Relaxed structures: TiAg

Films of TiAg with (101) faces were cut to different thicknesses. Each has the bulk's composition, and bare surfaces. The in-plane lattice was held at the bulk's, and all atoms relaxed.

The (101) surface of TiAg (P4/nmm), 5.4 Å film, relaxed in r2SCAN (our DFT code):
8
Lattice="8.6798 0 0 0 2.8933 0 0 0 17.7416" pbc="T T F"
Ag 1.35 1.447 6.217
Ag 3.659 0 7.28
Ti 7.551 1.447 7.738
Ti 1.081 0 8.568
Ti 5.17 1.447 9.174
Ti 7.381 0 10.004
Ag 2.592 1.447 10.462
Ag 4.902 0 11.525

The (101) surface of TiAg (P4/nmm), 5.4 Å film, relaxed in PBEsol (our DFT code):
8
Lattice="8.572 0 0 0 2.8674 0 0 0 17.7416" pbc="T T F"
Ag 1.341 1.434 6.246
Ag 3.618 0 7.301
Ti 7.442 1.434 7.746
Ti 1.073 0 8.566
Ti 5.101 1.434 9.176
Ti 7.304 0 9.996
Ag 2.556 1.434 10.441
Ag 4.833 0 11.496

The (101) surface of TiAg (P4/nmm), 5.4 Å film, relaxed in LDA (SIESTA):
8
Lattice="8.4669 0 0 0 2.839 0 0 0 17.7416" pbc="T T F"
Ag 1.34 1.42 6.263
Ag 3.551 0 7.45
Ti 7.301 1.42 7.716
Ti 0.982 0 8.526
Ti 5.117 1.42 9.216
Ti 7.264 0 10.025
Ag 2.548 1.42 10.292
Ag 4.759 0 11.479

The (101) surface of TiAg (P4/nmm), 8.1 Å film, relaxed in r2SCAN (our DFT code):
12
Lattice="8.6798 0 0 0 2.8933 0 0 0 20.4438" pbc="T T F"
Ag 2.766 1.447 6.474
Ti 0.395 0 7.249
Ti 6.879 1.447 7.917
Ag 4.377 0 8.364
Ag 1.906 1.447 9.242
Ti 8.14 0 9.934
Ti 5.82 1.447 10.51
Ag 3.375 0 11.201
Ag 0.904 1.447 12.08
Ti 7.081 0 12.527
Ti 4.886 1.447 13.195
Ag 2.515 0 13.97

The (101) surface of TiAg (P4/nmm), 8.1 Å film, relaxed in PBEsol (our DFT code):
12
Lattice="8.572 0 0 0 2.8674 0 0 0 20.4438" pbc="T T F"
Ag 2.744 1.434 6.513
Ti 0.408 0 7.281
Ti 6.785 1.434 7.949
Ag 4.316 0 8.393
Ag 1.889 1.434 9.249
Ti 8.053 0 9.939
Ti 5.734 1.434 10.505
Ag 3.326 0 11.195
Ag 0.899 1.434 12.051
Ti 7.002 0 12.495
Ti 4.807 1.434 13.163
Ag 2.471 0 13.931

The (101) surface of TiAg (P4/nmm), 8.1 Å film, relaxed in LDA (SIESTA):
12
Lattice="8.4669 0 0 0 2.839 0 0 0 20.4438" pbc="T T F"
Ag 2.716 1.42 6.552
Ti 0.405 0 7.318
Ti 6.687 1.42 7.974
Ag 4.257 0 8.421
Ag 1.865 1.42 9.259
Ti 7.961 0 9.943
Ti 5.657 1.42 10.501
Ag 3.287 0 11.185
Ag 0.895 1.42 12.023
Ti 6.931 0 12.47
Ti 4.746 1.42 13.126
Ag 2.435 0 13.891

The (101) surface of TiAg (P4/nmm), 10.8 Å film, relaxed in r2SCAN (our DFT code):
16
Lattice="8.6798 0 0 0 2.8933 0 0 0 23.1459" pbc="T T F"
Ag 2.784 1.447 6.479
Ti 0.374 0 7.196
Ti 6.87 1.447 7.906
Ag 4.386 0 8.399
Ag 1.895 1.447 9.199
Ti 8.144 0 9.901
Ti 5.851 1.447 10.554
Ag 3.375 0 11.186
Ag 0.935 1.447 11.96
Ti 7.138 0 12.592
Ti 4.845 1.447 13.245
Ag 2.415 0 13.947
Ag 8.603 1.447 14.746
Ti 6.12 0 15.24
Ti 3.936 1.447 15.95
Ag 1.526 0 16.667

The (101) surface of TiAg (P4/nmm), 10.8 Å film, relaxed in PBEsol (our DFT code):
16
Lattice="8.572 0 0 0 2.8674 0 0 0 23.1459" pbc="T T F"
Ag 2.772 1.434 6.536
Ti 0.395 0 7.237
Ti 6.783 1.434 7.943
Ag 4.333 0 8.445
Ag 1.881 1.434 9.222
Ti 8.056 0 9.914
Ti 5.774 1.434 10.562
Ag 3.332 0 11.195
Ag 0.924 1.434 11.951
Ti 7.053 0 12.584
Ti 4.771 1.434 13.232
Ag 2.375 0 13.924
Ag 8.495 1.434 14.701
Ti 6.045 0 15.203
Ti 3.861 1.434 15.908
Ag 1.484 0 16.61

The (101) surface of TiAg (P4/nmm), 10.8 Å film, relaxed in LDA (SIESTA):
16
Lattice="8.4669 0 0 0 2.839 0 0 0 23.1459" pbc="T T F"
Ag 2.757 1.42 6.592
Ti 0.403 0 7.287
Ti 6.689 1.42 7.971
Ag 4.281 0 8.489
Ag 1.862 1.42 9.25
Ti 7.962 0 9.925
Ti 5.698 1.42 10.571
Ag 3.295 0 11.206
Ag 0.909 1.42 11.94
Ti 6.972 0 12.575
Ti 4.709 1.42 13.221
Ag 2.341 0 13.895
Ag 8.39 1.42 14.656
Ti 5.981 0 15.174
Ti 3.801 1.42 15.859
Ag 1.447 0 16.554

The (101) surface of TiAg (P4/nmm), 13.5 Å film, relaxed in r2SCAN (our DFT code):
20
Lattice="8.6798 0 0 0 2.8933 0 0 0 25.8481" pbc="T T F"
Ag 2.798 1.447 6.475
Ti 0.384 0 7.179
Ti 6.872 1.447 7.875
Ag 4.391 0 8.402
Ag 1.909 1.447 9.196
Ti 8.137 0 9.867
Ti 5.853 1.447 10.538
Ag 3.395 0 11.207
Ag 0.934 1.447 11.919
Ti 7.143 0 12.563
Ti 4.875 1.447 13.285
Ag 2.404 0 13.929
Ag 8.623 1.447 14.641
Ti 6.165 0 15.31
Ti 3.881 1.447 15.981
Ag 1.429 0 16.652
Ag 7.627 1.447 17.446
Ti 5.146 0 17.973
Ti 2.955 1.447 18.669
Ag 0.54 0 19.373

The (101) surface of TiAg (P4/nmm), 13.5 Å film, relaxed in PBEsol (our DFT code):
20
Lattice="8.572 0 0 0 2.8674 0 0 0 25.8481" pbc="T T F"
Ag 2.788 1.434 6.542
Ti 0.411 0 7.235
Ti 6.789 1.434 7.922
Ag 4.341 0 8.458
Ag 1.899 1.434 9.233
Ti 8.053 0 9.892
Ti 5.78 1.434 10.558
Ag 3.355 0 11.23
Ag 0.926 1.434 11.927
Ti 7.062 0 12.566
Ti 4.807 1.434 13.282
Ag 2.371 0 13.922
Ag 8.514 1.434 14.618
Ti 6.089 0 15.29
Ti 3.816 1.434 15.956
Ag 1.398 0 16.615
Ag 7.528 1.434 17.39
Ti 5.08 0 17.926
Ti 2.886 1.434 18.613
Ag 0.508 0 19.306

The (101) surface of TiAg (P4/nmm), 13.5 Å film, relaxed in LDA (SIESTA):
20
Lattice="8.4669 0 0 0 2.839 0 0 0 25.8481" pbc="T T F"
Ag 2.774 1.42 6.609
Ti 0.422 0 7.303
Ti 6.696 1.42 7.963
Ag 4.289 0 8.513
Ag 1.883 1.42 9.279
Ti 7.959 0 9.918
Ti 5.702 1.42 10.578
Ag 3.318 0 11.254
Ag 0.913 1.42 11.934
Ti 6.978 0 12.567
Ti 4.745 1.42 13.281
Ag 2.343 0 13.914
Ag 8.405 1.42 14.594
Ti 6.021 0 15.27
Ti 3.764 1.42 15.93
Ag 1.374 0 16.569
Ag 7.434 1.42 17.335
Ti 5.027 0 17.885
Ti 2.835 1.42 18.545
Ag 0.482 0 19.239
